Relaxed structures: Y8Te

In Y8Te, one Y atom in 24 (12-fold site) was replaced by Lu or Bi. All runs used one cell of 27 atoms, in which the atoms and the lattice relaxed.

Y8Te (P-62m), relaxed in vdW-DF3-opt2 (Quantum ESPRESSO):
{"group": "P-62m", "cell": {"a": 9.166, "c": 3.776}, "sites": [["Te", "1b", 0, 0, 0.5], ["Y", "2c", "1/3", "2/3", 0], ["Y", "3f", 0, 0.2728, 0], ["Y", "3g", 0, 0.6174, 0.5]]}

Y8Te (P-62m), relaxed in r2SCAN+rVV10 (our DFT code):
{"group": "P-62m", "cell": {"a": 9.241, "c": 3.851}, "sites": [["Te", "1b", 0, 0, 0.5], ["Y", "2c", "1/3", "2/3", 0], ["Y", "3f", 0, 0.7302, 0], ["Y", "3g", 0, 0.3873, 0.5]]}

Y8Te (P-62m), relaxed in HSE06 (our DFT code):
{"group": "P-62m", "cell": {"a": 9.298, "c": 3.872}, "sites": [["Te", "1b", 0, 0, 0.5], ["Y", "2c", "1/3", "2/3", 0], ["Y", "3f", 0, 0.7309, 0], ["Y", "3g", 0, 0.3905, 0.5]]}

Lu substituting for Y (12-fold site) in Y8Te (P-62m), 1 in 24, relaxed in r2SCAN (our DFT code):
{"group": "Amm2", "cell": {"a": 11.588, "b": 16.038, "c": 9.271}, "sites": [["Lu", "2a", 0, 0, 0.2715], ["Te", "2b", 0.5, 0, 0.0009], ["Te", "4c", 0.1655, 0, 0.003], ["Y", "2b", 0.5, 0, 0.6113], ["Y", "4c", 0.1655, 0, 0.6089], ["Y", "4c", 0.3326, 0, 0.2704], ["Y", "4d", 0, 0.1346, 0.864], ["Y", "4d", 0, 0.166, 0.4979], ["Y", "4e", 0.5, 0.1938, 0.1945], ["Y", "8f", 0.166, 0.1931, 0.1938], ["Y", "8f", 0.3329, 0.1344, 0.8654], ["Y", "8f", 0.3334, 0.1672, 0.5005]]}

Lu substituting for Y (12-fold site) in Y8Te (P-62m), 1 in 24, relaxed in PBEsol (our DFT code):
{"group": "Amm2", "cell": {"a": 11.267, "b": 15.778, "c": 9.119}, "sites": [["Lu", "2a", 0, 0, 0.2733], ["Te", "2b", 0.5, 0, 0.0011], ["Te", "4c", 0.1656, 0, 0.0025], ["Y", "2b", 0.5, 0, 0.6176], ["Y", "4c", 0.1653, 0, 0.6152], ["Y", "4c", 0.3325, 0, 0.2727], ["Y", "4d", 0, 0.1356, 0.8629], ["Y", "4d", 0, 0.1661, 0.4978], ["Y", "4e", 0.5, 0.1907, 0.1915], ["Y", "8f", 0.1661, 0.1901, 0.1907], ["Y", "8f", 0.333, 0.1354, 0.8645], ["Y", "8f", 0.3334, 0.1671, 0.5005]]}

Lu substituting for Y (12-fold site) in Y8Te (P-62m), 1 in 24, relaxed in r2SCAN+rVV10 (our DFT code):
{"group": "Amm2", "cell": {"a": 11.535, "b": 15.967, "c": 9.229}, "sites": [["Lu", "2a", 0, 0, 0.2715], ["Te", "2b", 0.5, 0, 0.0009], ["Te", "4c", 0.1654, 0, 0.003], ["Y", "2b", 0.5, 0, 0.6123], ["Y", "4c", 0.1655, 0, 0.6098], ["Y", "4c", 0.3326, 0, 0.2707], ["Y", "4d", 0, 0.1347, 0.8639], ["Y", "4d", 0, 0.166, 0.4979], ["Y", "4e", 0.5, 0.1933, 0.1941], ["Y", "8f", 0.166, 0.1927, 0.1933], ["Y", "8f", 0.3329, 0.1345, 0.8653], ["Y", "8f", 0.3334, 0.1672, 0.5006]]}

Lu substituting for Y (12-fold site) in Y8Te (P-62m), 1 in 24, relaxed in HSE06 (our DFT code):
{"group": "Amm2", "cell": {"a": 11.606, "b": 16.078, "c": 9.289}, "sites": [["Lu", "2a", 0, 0, 0.2718], ["Te", "2b", 0.5, 0, 0.0009], ["Te", "4c", 0.1658, 0, 0.0018], ["Y", "2b", 0.5, 0, 0.609], ["Y", "4c", 0.1659, 0, 0.6076], ["Y", "4c", 0.3327, 0, 0.2697], ["Y", "4d", 0, 0.1344, 0.8643], ["Y", "4d", 0, 0.1664, 0.4985], ["Y", "4e", 0.5, 0.1949, 0.1955], ["Y", "8f", 0.1663, 0.1945, 0.1949], ["Y", "8f", 0.3331, 0.1342, 0.8656], ["Y", "8f", 0.3335, 0.167, 0.5004]]}

Bi substituting for Y (12-fold site) in Y8Te (P-62m), 1 in 24, relaxed in r2SCAN (our DFT code):
{"group": "Amm2", "cell": {"a": 11.523, "b": 15.852, "c": 9.423}, "sites": [["Bi", "2a", 0, 0, 0.3225], ["Te", "2b", 0.5, 0, 0.0174], ["Te", "4c", 0.1673, 0, 0.9812], ["Y", "2b", 0.5, 0, 0.5964], ["Y", "4c", 0.1681, 0, 0.6146], ["Y", "4c", 0.326, 0, 0.2724], ["Y", "4d", 0, 0.1376, 0.8547], ["Y", "4d", 0, 0.1684, 0.5011], ["Y", "4e", 0.5, 0.1877, 0.195], ["Y", "8f", 0.1602, 0.1836, 0.193], ["Y", "8f", 0.334, 0.1726, 0.5029], ["Y", "8f", 0.3367, 0.1334, 0.8604]]}

Bi substituting for Y (12-fold site) in Y8Te (P-62m), 1 in 24, relaxed in PBEsol (our DFT code):
{"group": "Amm2", "cell": {"a": 11.206, "b": 15.611, "c": 9.268}, "sites": [["Bi", "2a", 0, 0, 0.3193], ["Te", "2b", 0.5, 0, 0.0167], ["Te", "4c", 0.1667, 0, 0.9832], ["Y", "2b", 0.5, 0, 0.6031], ["Y", "4c", 0.1679, 0, 0.6205], ["Y", "4c", 0.3252, 0, 0.2742], ["Y", "4d", 0, 0.1391, 0.8543], ["Y", "4d", 0, 0.1683, 0.5013], ["Y", "4e", 0.5, 0.1856, 0.1922], ["Y", "8f", 0.1606, 0.1813, 0.1905], ["Y", "8f", 0.334, 0.1722, 0.5024], ["Y", "8f", 0.337, 0.1345, 0.8595]]}

Bi substituting for Y (12-fold site) in Y8Te (P-62m), 1 in 24, relaxed in vdW-DF3-opt2 (Quantum ESPRESSO):
{"group": "Amm2", "cell": {"a": 11.252, "b": 15.68, "c": 9.307}, "sites": [["Bi", "2a", 0, 0, 0.3201], ["Te", "2b", 0.5, 0, 0.0169], ["Te", "4c", 0.167, 0, 0.9829], ["Y", "2b", 0.5, 0, 0.6027], ["Y", "4c", 0.1682, 0, 0.6204], ["Y", "4c", 0.3252, 0, 0.2754], ["Y", "4d", 0, 0.1395, 0.8541], ["Y", "4d", 0, 0.1685, 0.5016], ["Y", "4e", 0.5, 0.1859, 0.1925], ["Y", "8f", 0.1609, 0.1819, 0.1908], ["Y", "8f", 0.3341, 0.1721, 0.5023], ["Y", "8f", 0.3372, 0.1351, 0.8586]]}

Bi substituting for Y (12-fold site) in Y8Te (P-62m), 1 in 24, relaxed in r2SCAN+rVV10 (our DFT code):
{"group": "Amm2", "cell": {"a": 11.474, "b": 15.78, "c": 9.378}, "sites": [["Bi", "2a", 0, 0, 0.3215], ["Te", "2b", 0.5, 0, 0.0168], ["Te", "4c", 0.1671, 0, 0.982], ["Y", "2b", 0.5, 0, 0.5976], ["Y", "4c", 0.1681, 0, 0.6152], ["Y", "4c", 0.3259, 0, 0.2729], ["Y", "4d", 0, 0.1379, 0.8546], ["Y", "4d", 0, 0.1683, 0.5011], ["Y", "4e", 0.5, 0.1872, 0.1946], ["Y", "8f", 0.16, 0.1828, 0.1926], ["Y", "8f", 0.3339, 0.1728, 0.5031], ["Y", "8f", 0.3366, 0.1336, 0.8602]]}

Bi substituting for Y (12-fold site) in Y8Te (P-62m), 1 in 24, relaxed in HSE06 (our DFT code):
{"group": "Amm2", "cell": {"a": 11.552, "b": 15.857, "c": 9.44}, "sites": [["Bi", "2a", 0, 0, 0.3205], ["Te", "2b", 0.5, 0, 0.0171], ["Te", "4c", 0.1671, 0, 0.9837], ["Y", "2b", 0.5, 0, 0.595], ["Y", "4c", 0.1681, 0, 0.6119], ["Y", "4c", 0.3271, 0, 0.2722], ["Y", "4d", 0, 0.137, 0.8553], ["Y", "4d", 0, 0.168, 0.5011], ["Y", "4e", 0.5, 0.1893, 0.1956], ["Y", "8f", 0.1591, 0.1845, 0.1938], ["Y", "8f", 0.3334, 0.1725, 0.5026], ["Y", "8f", 0.3359, 0.1327, 0.8606]]}
